Relaxed structures: SnGeO4

One point defect at a time was put into SnGeO4: O vacancy (next to 1 Ge and 2 Sn); Ge vacancy; Sn vacancy. The perfect cell has 24 atoms. Its lattice was held, and the atoms relaxed.

A neutral O vacancy (next to 1 Ge and 2 Sn) in SnGeO4 (Cmmm), 24-atom cell, relaxed in LDA (VASP):
{"group": "Imm2", "cell": {"a": 6.503, "b": 12.167, "c": 6.395}, "sites": [["Ge", "2a", 0, 0, 0.996], ["Ge", "2b", 0, 0.5, 0.0113], ["Ge", "4d", 0, 0.2498, 0.004], ["O", "2a", 0, 0, 0.2891], ["O", "2a", 0, 0, 0.7037], ["O", "2b", 0, 0.5, 0.287], ["O", "4d", 0, 0.2476, 0.7101], ["O", "4d", 0, 0.2584, 0.2964], ["O", "8e", 0.1821, 0.3774, 0.9825], ["O", "8e", 0.1822, 0.1249, 0.0043], ["Sn", "4d", 0, 0.127, 0.4928], ["Sn", "4d", 0, 0.3844, 0.5254]]}

A neutral Ge vacancy in SnGeO4 (Cmmm), 24-atom cell, spin-polarized, relaxed in LDA (VASP):
{"group": "Immm", "cell": {"a": 6.395, "b": 6.503, "c": 12.167}, "sites": [["Ge", "2d", 0, 0.5, 0], ["Ge", "4j", 0, 0.5, 0.2447], ["O", "4e", 0.2104, 0, 0], ["O", "4f", 0.2067, 0, 0.5], ["O", "8l", 0, 0.3106, 0.3562], ["O", "8l", 0, 0.3176, 0.1218], ["O", "8m", 0.2078, 0, 0.25], ["Sn", "4i", 0, 0, 0.1233], ["Sn", "4i", 0, 0, 0.3757]]}

A neutral Sn vacancy in SnGeO4 (Cmmm), 24-atom cell, spin-polarized, relaxed in LDA (VASP):
{"group": "Immm", "cell": {"a": 6.395, "b": 6.503, "c": 12.167}, "sites": [["Ge", "4j", 0, 0.5, 0.1236], ["Ge", "4j", 0, 0.5, 0.3706], ["O", "4g", 0, 0.3146, 0], ["O", "4h", 0, 0.3325, 0.5], ["O", "8l", 0, 0.3147, 0.2521], ["O", "8m", 0.2058, 0, 0.1288], ["O", "8m", 0.2198, 0, 0.38], ["Sn", "2a", 0, 0, 0], ["Sn", "4i", 0, 0, 0.2637]]}
